Relaxed structures: ZrTaTi6Si8

Hydrostatic pressure was applied to ZrTaTi6Si8. The atoms and the lattice relaxed at each pressure.

ZrTaTi6Si8 (Pmm2), unstable to distortion according to a learned potential, relaxed in PBEsol (VASP):
{"group": "Pmm2", "cell": {"a": 3.617, "b": 7.607, "c": 8.567}, "sites": [["Si", "2g", 0, 0.2468, 0.7805], ["Si", "2g", 0, 0.2513, 0.2687], ["Si", "2h", 0.5, 0.2393, 0.5313], ["Si", "2h", 0.5, 0.2497, 0.0221], ["Ta", "1c", 0.5, 0, 0.272], ["Ti", "1a", 0, 0, 0.0235], ["Ti", "1a", 0, 0, 0.5276], ["Ti", "1b", 0, 0.5, 0.0231], ["Ti", "1c", 0.5, 0, 0.7806], ["Ti", "1d", 0.5, 0.5, 0.2649], ["Ti", "1d", 0.5, 0.5, 0.7835], ["Zr", "1b", 0, 0.5, 0.5256]]}

ZrTaTi6Si8 (Pmm2), at 4 GPa, relaxed in r2SCAN (VASP):
{"group": "Pmm2", "cell": {"a": 3.622, "b": 7.596, "c": 8.504}, "sites": [["Si", "2g", 0, 0.2468, 0.7809], ["Si", "2g", 0, 0.2508, 0.2677], ["Si", "2h", 0.5, 0.2396, 0.5317], ["Si", "2h", 0.5, 0.2497, 0.0222], ["Ta", "1c", 0.5, 0, 0.272], ["Ti", "1a", 0, 0, 0.0233], ["Ti", "1a", 0, 0, 0.5278], ["Ti", "1b", 0, 0.5, 0.0233], ["Ti", "1c", 0.5, 0, 0.7805], ["Ti", "1d", 0.5, 0.5, 0.265], ["Ti", "1d", 0.5, 0.5, 0.7835], ["Zr", "1b", 0, 0.5, 0.5254]]}

ZrTaTi6Si8 (Pmm2), at 4 GPa, relaxed in PBEsol (VASP):
{"group": "Pmm2", "cell": {"a": 3.597, "b": 7.567, "c": 8.424}, "sites": [["Si", "2g", 0, 0.2469, 0.7804], ["Si", "2g", 0, 0.2514, 0.2689], ["Si", "2h", 0.5, 0.2398, 0.5307], ["Si", "2h", 0.5, 0.2498, 0.0222], ["Ta", "1c", 0.5, 0, 0.2719], ["Ti", "1a", 0, 0, 0.023], ["Ti", "1a", 0, 0, 0.5284], ["Ti", "1b", 0, 0.5, 0.0233], ["Ti", "1c", 0.5, 0, 0.7806], ["Ti", "1d", 0.5, 0.5, 0.265], ["Ti", "1d", 0.5, 0.5, 0.7838], ["Zr", "1b", 0, 0.5, 0.5258]]}

ZrTaTi6Si8 (Pmm2), at 8 GPa, relaxed in r2SCAN (VASP):
{"group": "Pmm2", "cell": {"a": 3.605, "b": 7.562, "c": 8.367}, "sites": [["Si", "2g", 0, 0.2469, 0.781], ["Si", "2g", 0, 0.2509, 0.2685], ["Si", "2h", 0.5, 0.2401, 0.5304], ["Si", "2h", 0.5, 0.2498, 0.0223], ["Ta", "1c", 0.5, 0, 0.2718], ["Ti", "1a", 0, 0, 0.0226], ["Ti", "1a", 0, 0, 0.5286], ["Ti", "1b", 0, 0.5, 0.0235], ["Ti", "1c", 0.5, 0, 0.7803], ["Ti", "1d", 0.5, 0.5, 0.2653], ["Ti", "1d", 0.5, 0.5, 0.7838], ["Zr", "1b", 0, 0.5, 0.5259]]}

ZrTaTi6Si8 (Pmm2), at 8 GPa, relaxed in PBEsol (VASP):
{"group": "Pmm2", "cell": {"a": 3.577, "b": 7.532, "c": 8.31}, "sites": [["Si", "2g", 0, 0.247, 0.7805], ["Si", "2g", 0, 0.2516, 0.2692], ["Si", "2h", 0.5, 0.2401, 0.53], ["Si", "2h", 0.5, 0.25, 0.0222], ["Ta", "1c", 0.5, 0, 0.2717], ["Ti", "1a", 0, 0, 0.0223], ["Ti", "1a", 0, 0, 0.5291], ["Ti", "1b", 0, 0.5, 0.0233], ["Ti", "1c", 0.5, 0, 0.7804], ["Ti", "1d", 0.5, 0.5, 0.2652], ["Ti", "1d", 0.5, 0.5, 0.7839], ["Zr", "1b", 0, 0.5, 0.5262]]}

ZrTaTi6Si8 (Pmm2), at 12 GPa, relaxed in r2SCAN (VASP):
{"group": "Pmm2", "cell": {"a": 3.589, "b": 7.528, "c": 8.252}, "sites": [["Si", "2g", 0, 0.247, 0.7808], ["Si", "2g", 0, 0.2511, 0.2687], ["Si", "2h", 0.5, 0.2406, 0.53], ["Si", "2h", 0.5, 0.25, 0.0223], ["Ta", "1c", 0.5, 0, 0.2719], ["Ti", "1a", 0, 0, 0.0223], ["Ti", "1a", 0, 0, 0.5289], ["Ti", "1b", 0, 0.5, 0.0237], ["Ti", "1c", 0.5, 0, 0.7801], ["Ti", "1d", 0.5, 0.5, 0.2658], ["Ti", "1d", 0.5, 0.5, 0.7837], ["Zr", "1b", 0, 0.5, 0.5261]]}

ZrTaTi6Si8 (Pmm2), at 12 GPa, relaxed in PBEsol (VASP):
{"group": "Pmm2", "cell": {"a": 3.558, "b": 7.501, "c": 8.205}, "sites": [["Si", "2g", 0, 0.2471, 0.7805], ["Si", "2g", 0, 0.2517, 0.2691], ["Si", "2h", 0.5, 0.2405, 0.5298], ["Si", "2h", 0.5, 0.2501, 0.0222], ["Ta", "1c", 0.5, 0, 0.272], ["Ti", "1a", 0, 0, 0.0221], ["Ti", "1a", 0, 0, 0.5296], ["Ti", "1b", 0, 0.5, 0.0233], ["Ti", "1c", 0.5, 0, 0.7804], ["Ti", "1d", 0.5, 0.5, 0.2654], ["Ti", "1d", 0.5, 0.5, 0.7837], ["Zr", "1b", 0, 0.5, 0.5261]]}
